Relaxed structures: SrLaAgSSe2

In SrLaAgSSe2, every Ag atom was replaced by Li, Na or K. Each began in the structure of SrLaAgSSe2, and the atoms and the lattice relaxed within its symmetry.

SrLaAgSSe2 (Cmcm), relaxed in r2SCAN+D3(BJ)-ATM:
{"group": "Cmcm", "cell": {"a": 4.252, "b": 13.641, "c": 10.787}, "sites": [["Ag", "4c", 0, 0.4773, 0.75], ["La", "4a", 0, 0, 0], ["S", "4c", 0, 0.0853, 0.75], ["Se", "8f", 0, 0.3523, 0.5652], ["Sr", "4c", 0, 0.2574, 0.25]]}

SrLaAgSSe2 (Cmcm), relaxed in HISS+SOC:
{"group": "Cmcm", "cell": {"a": 4.268, "b": 13.709, "c": 10.846}, "sites": [["Ag", "4c", 0, 0.4777, 0.75], ["La", "4a", 0, 0, 0], ["S", "4c", 0, 0.0849, 0.75], ["Se", "8f", 0, 0.3539, 0.5656], ["Sr", "4c", 0, 0.2578, 0.25]]}

SrLaLiSSe2 (Cmcm), unstable to distortion according to a learned potential, relaxed in PBEsol:
{"group": "Cmcm", "cell": {"a": 4.212, "b": 13.214, "c": 10.776}, "sites": [["La", "4a", 0, 0, 0], ["Li", "4c", 0, 0.4769, 0.75], ["S", "4c", 0, 0.0762, 0.75], ["Se", "8f", 0, 0.355, 0.5734], ["Sr", "4c", 0, 0.2589, 0.25]]}

SrLaLiSSe2 (Cmcm), unstable to distortion according to a learned potential, relaxed in r2SCAN+D3(BJ)-ATM:
{"group": "Cmcm", "cell": {"a": 4.241, "b": 13.36, "c": 10.882}, "sites": [["La", "4a", 0, 0, 0], ["Li", "4c", 0, 0.4762, 0.75], ["S", "4c", 0, 0.0759, 0.75], ["Se", "8f", 0, 0.3559, 0.574], ["Sr", "4c", 0, 0.2588, 0.25]]}

SrLaLiSSe2 (Cmcm), unstable to distortion according to a learned potential, relaxed in HISS+SOC:
{"group": "Cmcm", "cell": {"a": 4.248, "b": 13.425, "c": 10.912}, "sites": [["La", "4a", 0, 0, 0], ["Li", "4c", 0, 0.4769, 0.75], ["S", "4c", 0, 0.0761, 0.75], ["Se", "8f", 0, 0.3573, 0.5745], ["Sr", "4c", 0, 0.2587, 0.25]]}

SrLaNaSSe2 (Cmcm), relaxed in PBEsol:
{"group": "Cmcm", "cell": {"a": 4.364, "b": 13.622, "c": 10.691}, "sites": [["La", "4a", 0, 0, 0], ["Na", "4c", 0, 0.4847, 0.75], ["S", "4c", 0, 0.0901, 0.75], ["Se", "8f", 0, 0.3558, 0.5583], ["Sr", "4c", 0, 0.2574, 0.25]]}

SrLaNaSSe2 (Cmcm), relaxed in r2SCAN+D3(BJ)-ATM:
{"group": "Cmcm", "cell": {"a": 4.383, "b": 13.75, "c": 10.808}, "sites": [["La", "4a", 0, 0, 0], ["Na", "4c", 0, 0.4849, 0.75], ["S", "4c", 0, 0.0891, 0.75], ["Se", "8f", 0, 0.3567, 0.5605], ["Sr", "4c", 0, 0.257, 0.25]]}

SrLaNaSSe2 (Cmcm), relaxed in HISS+SOC:
{"group": "Cmcm", "cell": {"a": 4.391, "b": 13.82, "c": 10.871}, "sites": [["La", "4a", 0, 0, 0], ["Na", "4c", 0, 0.4845, 0.75], ["S", "4c", 0, 0.0882, 0.75], ["Se", "8f", 0, 0.3578, 0.5604], ["Sr", "4c", 0, 0.2583, 0.25]]}

SrLaKSSe2 (Cmcm), relaxed in PBEsol:
{"group": "Cmcm", "cell": {"a": 4.467, "b": 26.582, "c": 11.989}, "sites": [["K", "4c", 0, 0.4126, 0.25], ["La", "4a", 0, 0, 0], ["S", "4c", 0, 0.0007, 0.25], ["Se", "8f", 0, 0.4253, 0.5075], ["Sr", "4c", 0, 0.432, 0.75]]}

SrLaKSSe2 (Cmcm), relaxed in r2SCAN:
{"group": "Cmcm", "cell": {"a": 4.522, "b": 26.751, "c": 12.14}, "sites": [["K", "4c", 0, 0.4117, 0.25], ["La", "4a", 0, 0, 0], ["S", "4c", 0, 0.0006, 0.25], ["Se", "8f", 0, 0.4248, 0.5079], ["Sr", "4c", 0, 0.4319, 0.75]]}

SrLaKSSe2 (Cmcm), relaxed in r2SCAN+D3(BJ)-ATM:
{"group": "Cmcm", "cell": {"a": 4.494, "b": 26.792, "c": 12.105}, "sites": [["K", "4c", 0, 0.4121, 0.25], ["La", "4a", 0, 0, 0], ["S", "4c", 0, 0.0005, 0.25], ["Se", "8f", 0, 0.4249, 0.5076], ["Sr", "4c", 0, 0.4318, 0.75]]}

SrLaKSSe2 (Cmcm), relaxed in HISS+SOC:
{"group": "Cmcm", "cell": {"a": 4.517, "b": 26.741, "c": 12.085}, "sites": [["K", "4c", 0, 0.4116, 0.25], ["La", "4a", 0, 0, 0], ["S", "4c", 0, 0.001, 0.25], ["Se", "8f", 0, 0.4249, 0.5077], ["Sr", "4c", 0, 0.4319, 0.75]]}

SrLaNaSSe2 (Cmcm), held on the lattice of SrLaAgSSe2, relaxed in HSE06:
{"group": "Cmcm", "cell": {"a": 4.269, "b": 13.719, "c": 10.848}, "sites": [["La", "4a", 0, 0, 0], ["Na", "4c", 0, 0.4817, 0.75], ["S", "4c", 0, 0.0888, 0.75], ["Se", "8f", 0, 0.355, 0.5609], ["Sr", "4c", 0, 0.2572, 0.25]]}

SrLaNaSSe2 (Cmcm), held on the lattice of SrLaAgSSe2, relaxed in PBEsol:
{"group": "Cmcm", "cell": {"a": 4.207, "b": 13.465, "c": 10.695}, "sites": [["La", "4a", 0, 0, 0], ["Na", "4c", 0, 0.4798, 0.75], ["S", "4c", 0, 0.0896, 0.75], ["Se", "8f", 0, 0.3519, 0.5591], ["Sr", "4c", 0, 0.2569, 0.25]]}

SrLaNaSSe2 (Cmcm), held on the lattice of SrLaAgSSe2, relaxed in r2SCAN:
{"group": "Cmcm", "cell": {"a": 4.272, "b": 13.732, "c": 10.849}, "sites": [["La", "4a", 0, 0, 0], ["Na", "4c", 0, 0.4818, 0.75], ["S", "4c", 0, 0.0889, 0.75], ["Se", "8f", 0, 0.3548, 0.5614], ["Sr", "4c", 0, 0.257, 0.25]]}

SrLaNaSSe2 (Cmcm), held on the lattice of SrLaAgSSe2, relaxed in r2SCAN+D3(BJ)-ATM:
{"group": "Cmcm", "cell": {"a": 4.252, "b": 13.642, "c": 10.787}, "sites": [["La", "4a", 0, 0, 0], ["Na", "4c", 0, 0.4814, 0.75], ["S", "4c", 0, 0.089, 0.75], ["Se", "8f", 0, 0.3539, 0.5611], ["Sr", "4c", 0, 0.2567, 0.25]]}

SrLaNaSSe2 (Cmcm), held on the lattice of SrLaAgSSe2, relaxed in HISS+SOC:
{"group": "Cmcm", "cell": {"a": 4.268, "b": 13.709, "c": 10.846}, "sites": [["La", "4a", 0, 0, 0], ["Na", "4c", 0, 0.4817, 0.75], ["S", "4c", 0, 0.0885, 0.75], ["Se", "8f", 0, 0.3552, 0.5612], ["Sr", "4c", 0, 0.2575, 0.25]]}
